Relaxed structures: TiO

In TiO, every O atom was replaced by N or S. Each began in the structure of TiO, and the atoms and the lattice relaxed within its symmetry.

TiO (P-62m), relaxed in SCAN (VASP):
{"group": "P-62m", "cell": {"a": 4.983, "c": 2.867}, "sites": [["O", "3f", 0, 0.3948, 0], ["Ti", "1a", 0, 0, 0], ["Ti", "2d", "1/3", "2/3", 0.5]]}

TiN (P-62m), relaxed in LDA (GPAW):
{"group": "P-62m", "cell": {"a": 5.03, "c": 2.753}, "sites": [["N", "3f", 0, 0.3924, 0], ["Ti", "1a", 0, 0, 0], ["Ti", "2d", "1/3", "2/3", 0.5]]}

TiN (P-62m), relaxed in SCAN (VASP):
{"group": "P-62m", "cell": {"a": 5.084, "c": 2.807}, "sites": [["N", "3f", 0, 0.3932, 0], ["Ti", "1a", 0, 0, 0], ["Ti", "2d", "1/3", "2/3", 0.5]]}

TiN (P-62m), relaxed in HSE06 (our DFT code):
{"group": "P-62m", "cell": {"a": 5.039, "c": 2.809}, "sites": [["N", "3f", 0, 0.3981, 0], ["Ti", "1a", 0, 0, 0], ["Ti", "2d", "1/3", "2/3", 0.5]]}

TiN (P-62m), relaxed in HISS (our DFT code):
{"group": "P-62m", "cell": {"a": 5.026, "c": 2.799}, "sites": [["N", "3f", 0, 0.399, 0], ["Ti", "1a", 0, 0, 0], ["Ti", "2d", "1/3", "2/3", 0.5]]}

TiS (P-62m), relaxed in r2SCAN (our DFT code):
{"group": "P-62m", "cell": {"a": 6.037, "c": 3.201}, "sites": [["S", "3f", 0, 0.3834, 0], ["Ti", "1a", 0, 0, 0], ["Ti", "2d", "1/3", "2/3", 0.5]]}

TiS (P-62m), relaxed in PBEsol (our DFT code):
{"group": "P-62m", "cell": {"a": 5.968, "c": 3.166}, "sites": [["S", "3f", 0, 0.385, 0], ["Ti", "1a", 0, 0, 0], ["Ti", "2d", "1/3", "2/3", 0.5]]}

TiS (P-62m), relaxed in LDA (GPAW):
{"group": "P-62m", "cell": {"a": 5.927, "c": 3.143}, "sites": [["S", "3f", 0, 0.3851, 0], ["Ti", "1a", 0, 0, 0], ["Ti", "2d", "1/3", "2/3", 0.5]]}

TiS (P-62m), relaxed in SCAN (VASP):
{"group": "P-62m", "cell": {"a": 6.03, "c": 3.201}, "sites": [["S", "3f", 0, 0.3835, 0], ["Ti", "1a", 0, 0, 0], ["Ti", "2d", "1/3", "2/3", 0.5]]}

TiS (P-62m), relaxed in HSE06 (our DFT code):
{"group": "P-62m", "cell": {"a": 5.998, "c": 3.173}, "sites": [["S", "3f", 0, 0.3836, 0], ["Ti", "1a", 0, 0, 0], ["Ti", "2d", "1/3", "2/3", 0.5]]}

TiS (P-62m), relaxed in HISS (our DFT code):
{"group": "P-62m", "cell": {"a": 5.985, "c": 3.165}, "sites": [["S", "3f", 0, 0.3832, 0], ["Ti", "1a", 0, 0, 0], ["Ti", "2d", "1/3", "2/3", 0.5]]}

TiN (P-62m), held on the lattice of TiO, relaxed in r2SCAN (our DFT code):
{"group": "P-62m", "cell": {"a": 4.979, "c": 2.867}, "sites": [["N", "3f", 0, 0.3986, 0], ["Ti", "1a", 0, 0, 0], ["Ti", "2d", "1/3", "2/3", 0.5]]}

TiN (P-62m), held on the lattice of TiO, relaxed in PBEsol (our DFT code):
{"group": "P-62m", "cell": {"a": 4.958, "c": 2.837}, "sites": [["N", "3f", 0, 0.3988, 0], ["Ti", "1a", 0, 0, 0], ["Ti", "2d", "1/3", "2/3", 0.5]]}

TiN (P-62m), held on the lattice of TiO, relaxed in LDA (GPAW):
{"group": "P-62m", "cell": {"a": 4.927, "c": 2.811}, "sites": [["N", "3f", 0, 0.398, 0], ["Ti", "1a", 0, 0, 0], ["Ti", "2d", "1/3", "2/3", 0.5]]}

TiN (P-62m), held on the lattice of TiO, relaxed in SCAN (VASP):
{"group": "P-62m", "cell": {"a": 4.983, "c": 2.867}, "sites": [["N", "3f", 0, 0.3985, 0], ["Ti", "1a", 0, 0, 0], ["Ti", "2d", "1/3", "2/3", 0.5]]}

TiN (P-62m), held on the lattice of TiO, relaxed in HSE06 (our DFT code):
{"group": "P-62m", "cell": {"a": 4.946, "c": 2.86}, "sites": [["N", "3f", 0, 0.4009, 0], ["Ti", "1a", 0, 0, 0], ["Ti", "2d", "1/3", "2/3", 0.5]]}

TiN (P-62m), held on the lattice of TiO, relaxed in HISS (our DFT code):
{"group": "P-62m", "cell": {"a": 4.924, "c": 2.86}, "sites": [["N", "3f", 0, 0.4017, 0], ["Ti", "1a", 0, 0, 0], ["Ti", "2d", "1/3", "2/3", 0.5]]}
